Relaxed structures: ZrMo

In ZrMo, every Mo atom was replaced by V, Nb or Ta. Each began in the structure of ZrMo, and the atoms and the lattice relaxed within its symmetry.

ZrMo (P4/nmm), relaxed in r2SCAN (our DFT code):
{"group": "P4/nmm", "origin": 2, "cell": {"a": 3.217, "c": 7.337}, "sites": [["Mo", "2c", 0.25, 0.25, 0.4044], ["Zr", "2c", 0.25, 0.25, 0.8501]]}

ZrMo (P4/nmm), relaxed in PBEsol (our DFT code):
{"group": "P4/nmm", "origin": 2, "cell": {"a": 3.192, "c": 7.193}, "sites": [["Mo", "2c", 0.25, 0.25, 0.4018], ["Zr", "2c", 0.25, 0.25, 0.8521]]}

ZrMo (P4/nmm), relaxed in SOGGA (VASP):
{"group": "P4/nmm", "origin": 2, "cell": {"a": 3.187, "c": 7.174}, "sites": [["Mo", "2c", 0.25, 0.25, 0.4015], ["Zr", "2c", 0.25, 0.25, 0.8522]]}

ZrMo (P4/nmm), relaxed in vdW-DF-cx (VASP):
{"group": "P4/nmm", "origin": 2, "cell": {"a": 3.199, "c": 7.201}, "sites": [["Mo", "2c", 0.25, 0.25, 0.4015], ["Zr", "2c", 0.25, 0.25, 0.8525]]}

ZrMo (P4/nmm), relaxed in r2SCAN+D3(BJ)-ATM (our DFT code):
{"group": "P4/nmm", "origin": 2, "cell": {"a": 3.21, "c": 7.293}, "sites": [["Mo", "2c", 0.25, 0.25, 0.4037], ["Zr", "2c", 0.25, 0.25, 0.8507]]}

ZrMo (P4/nmm), relaxed in HSE03 (our DFT code):
{"group": "P4/nmm", "origin": 2, "cell": {"a": 3.206, "c": 7.322}, "sites": [["Mo", "2c", 0.25, 0.25, 0.4051], ["Zr", "2c", 0.25, 0.25, 0.8491]]}

ZrMo (P4/nmm), relaxed in HSE06 (our DFT code):
{"group": "P4/nmm", "origin": 2, "cell": {"a": 3.204, "c": 7.323}, "sites": [["Mo", "2c", 0.25, 0.25, 0.4053], ["Zr", "2c", 0.25, 0.25, 0.849]]}

ZrMo (P4/nmm), relaxed in rev-vdW-DF2 (CP2K):
{"group": "P4/nmm", "origin": 2, "cell": {"a": 3.216, "c": 7.235}, "sites": [["Mo", "2c", 0.25, 0.25, 0.4016], ["Zr", "2c", 0.25, 0.25, 0.852]]}

ZrV (P4/nmm), relaxed in r2SCAN (our DFT code):
{"group": "P4/nmm", "origin": 2, "cell": {"a": 3.198, "c": 7.115}, "sites": [["V", "2c", 0.25, 0.25, 0.4214], ["Zr", "2c", 0.25, 0.25, 0.8456]]}

ZrV (P4/nmm), relaxed in PBEsol (our DFT code):
{"group": "P4/nmm", "origin": 2, "cell": {"a": 3.153, "c": 7.043}, "sites": [["V", "2c", 0.25, 0.25, 0.4175], ["Zr", "2c", 0.25, 0.25, 0.8453]]}

ZrV (P4/nmm), relaxed in SOGGA (VASP):
{"group": "P4/nmm", "origin": 2, "cell": {"a": 3.15, "c": 7.024}, "sites": [["V", "2c", 0.25, 0.25, 0.417], ["Zr", "2c", 0.25, 0.25, 0.8454]]}

ZrV (P4/nmm), relaxed in vdW-DF-cx (VASP):
{"group": "P4/nmm", "origin": 2, "cell": {"a": 3.159, "c": 7.046}, "sites": [["V", "2c", 0.25, 0.25, 0.4178], ["Zr", "2c", 0.25, 0.25, 0.8456]]}

ZrV (P4/nmm), relaxed in HSE03 (our DFT code):
{"group": "P4/nmm", "origin": 2, "cell": {"a": 3.192, "c": 7.131}, "sites": [["V", "2c", 0.25, 0.25, 0.4255], ["Zr", "2c", 0.25, 0.25, 0.8458]]}

ZrV (P4/nmm), relaxed in HSE06 (our DFT code):
{"group": "P4/nmm", "origin": 2, "cell": {"a": 3.196, "c": 7.125}, "sites": [["V", "2c", 0.25, 0.25, 0.4269], ["Zr", "2c", 0.25, 0.25, 0.8464]]}

ZrV (P4/nmm), relaxed in rev-vdW-DF2 (CP2K):
{"group": "P4/nmm", "origin": 2, "cell": {"a": 3.176, "c": 7.088}, "sites": [["V", "2c", 0.25, 0.25, 0.4179], ["Zr", "2c", 0.25, 0.25, 0.8453]]}

ZrNb (P4/nmm), relaxed in r2SCAN (our DFT code):
{"group": "P4/nmm", "origin": 2, "cell": {"a": 3.377, "c": 7.226}, "sites": [["Nb", "2c", 0.25, 0.25, 0.4011], ["Zr", "2c", 0.25, 0.25, 0.8544]]}

ZrNb (P4/nmm), relaxed in PBEsol (our DFT code):
{"group": "P4/nmm", "origin": 2, "cell": {"a": 3.333, "c": 7.13}, "sites": [["Nb", "2c", 0.25, 0.25, 0.3982], ["Zr", "2c", 0.25, 0.25, 0.8558]]}

ZrNb (P4/nmm), relaxed in SOGGA (VASP):
{"group": "P4/nmm", "origin": 2, "cell": {"a": 3.325, "c": 7.117}, "sites": [["Nb", "2c", 0.25, 0.25, 0.3981], ["Zr", "2c", 0.25, 0.25, 0.8557]]}

ZrNb (P4/nmm), relaxed in vdW-DF-cx (VASP):
{"group": "P4/nmm", "origin": 2, "cell": {"a": 3.336, "c": 7.142}, "sites": [["Nb", "2c", 0.25, 0.25, 0.3983], ["Zr", "2c", 0.25, 0.25, 0.856]]}

ZrNb (P4/nmm), relaxed in HSE03 (our DFT code):
{"group": "P4/nmm", "origin": 2, "cell": {"a": 3.383, "c": 7.174}, "sites": [["Nb", "2c", 0.25, 0.25, 0.4033], ["Zr", "2c", 0.25, 0.25, 0.8535]]}

ZrNb (P4/nmm), relaxed in HSE06 (our DFT code):
{"group": "P4/nmm", "origin": 2, "cell": {"a": 3.381, "c": 7.184}, "sites": [["Nb", "2c", 0.25, 0.25, 0.4041], ["Zr", "2c", 0.25, 0.25, 0.8536]]}

ZrNb (P4/nmm), relaxed in rev-vdW-DF2 (CP2K):
{"group": "P4/nmm", "origin": 2, "cell": {"a": 3.357, "c": 7.165}, "sites": [["Nb", "2c", 0.25, 0.25, 0.3982], ["Zr", "2c", 0.25, 0.25, 0.8556]]}

ZrTa (P4/nmm), relaxed in PBEsol (our DFT code):
{"group": "P4/nmm", "origin": 2, "cell": {"a": 3.336, "c": 7.14}, "sites": [["Ta", "2c", 0.25, 0.25, 0.398], ["Zr", "2c", 0.25, 0.25, 0.8564]]}

ZrTa (P4/nmm), relaxed in SOGGA (VASP):
{"group": "P4/nmm", "origin": 2, "cell": {"a": 3.332, "c": 7.123}, "sites": [["Ta", "2c", 0.25, 0.25, 0.3977], ["Zr", "2c", 0.25, 0.25, 0.8564]]}

ZrTa (P4/nmm), relaxed in vdW-DF-cx (VASP):
{"group": "P4/nmm", "origin": 2, "cell": {"a": 3.343, "c": 7.147}, "sites": [["Ta", "2c", 0.25, 0.25, 0.398], ["Zr", "2c", 0.25, 0.25, 0.8566]]}

ZrTa (P4/nmm), relaxed in r2SCAN+D3(BJ)-ATM (our DFT code):
{"group": "P4/nmm", "origin": 2, "cell": {"a": 3.363, "c": 7.192}, "sites": [["Ta", "2c", 0.25, 0.25, 0.4], ["Zr", "2c", 0.25, 0.25, 0.8551]]}

ZrTa (P4/nmm), relaxed in HSE03 (our DFT code):
{"group": "P4/nmm", "origin": 2, "cell": {"a": 3.379, "c": 7.231}, "sites": [["Ta", "2c", 0.25, 0.25, 0.4019], ["Zr", "2c", 0.25, 0.25, 0.8547]]}

ZrTa (P4/nmm), relaxed in HSE06 (our DFT code):
{"group": "P4/nmm", "origin": 2, "cell": {"a": 3.379, "c": 7.236}, "sites": [["Ta", "2c", 0.25, 0.25, 0.4024], ["Zr", "2c", 0.25, 0.25, 0.8546]]}

ZrTa (P4/nmm), relaxed in rev-vdW-DF2 (CP2K):
{"group": "P4/nmm", "origin": 2, "cell": {"a": 3.36, "c": 7.178}, "sites": [["Ta", "2c", 0.25, 0.25, 0.3983], ["Zr", "2c", 0.25, 0.25, 0.8564]]}

ZrTa (P4/nmm), held on the lattice of ZrMo, relaxed in r2SCAN (our DFT code):
{"group": "P4/nmm", "origin": 2, "cell": {"a": 3.217, "c": 7.337}, "sites": [["Ta", "2c", 0.25, 0.25, 0.3952], ["Zr", "2c", 0.25, 0.25, 0.8566]]}

ZrTa (P4/nmm), held on the lattice of ZrMo, relaxed in PBEsol (our DFT code):
{"group": "P4/nmm", "origin": 2, "cell": {"a": 3.192, "c": 7.193}, "sites": [["Ta", "2c", 0.25, 0.25, 0.3933], ["Zr", "2c", 0.25, 0.25, 0.8587]]}

ZrTa (P4/nmm), held on the lattice of ZrMo, relaxed in SOGGA (VASP):
{"group": "P4/nmm", "origin": 2, "cell": {"a": 3.187, "c": 7.175}, "sites": [["Ta", "2c", 0.25, 0.25, 0.3928], ["Zr", "2c", 0.25, 0.25, 0.8591]]}

ZrTa (P4/nmm), held on the lattice of ZrMo, relaxed in vdW-DF-cx (VASP):
{"group": "P4/nmm", "origin": 2, "cell": {"a": 3.199, "c": 7.201}, "sites": [["Ta", "2c", 0.25, 0.25, 0.3932], ["Zr", "2c", 0.25, 0.25, 0.8589]]}

ZrTa (P4/nmm), held on the lattice of ZrMo, relaxed in HSE03 (our DFT code):
{"group": "P4/nmm", "origin": 2, "cell": {"a": 3.206, "c": 7.324}, "sites": [["Ta", "2c", 0.25, 0.25, 0.3961], ["Zr", "2c", 0.25, 0.25, 0.8562]]}

ZrTa (P4/nmm), held on the lattice of ZrMo, relaxed in HSE06 (our DFT code):
{"group": "P4/nmm", "origin": 2, "cell": {"a": 3.204, "c": 7.326}, "sites": [["Ta", "2c", 0.25, 0.25, 0.3965], ["Zr", "2c", 0.25, 0.25, 0.8557]]}

ZrTa (P4/nmm), held on the lattice of ZrMo, relaxed in rev-vdW-DF2 (CP2K):
{"group": "P4/nmm", "origin": 2, "cell": {"a": 3.216, "c": 7.235}, "sites": [["Ta", "2c", 0.25, 0.25, 0.3936], ["Zr", "2c", 0.25, 0.25, 0.8586]]}
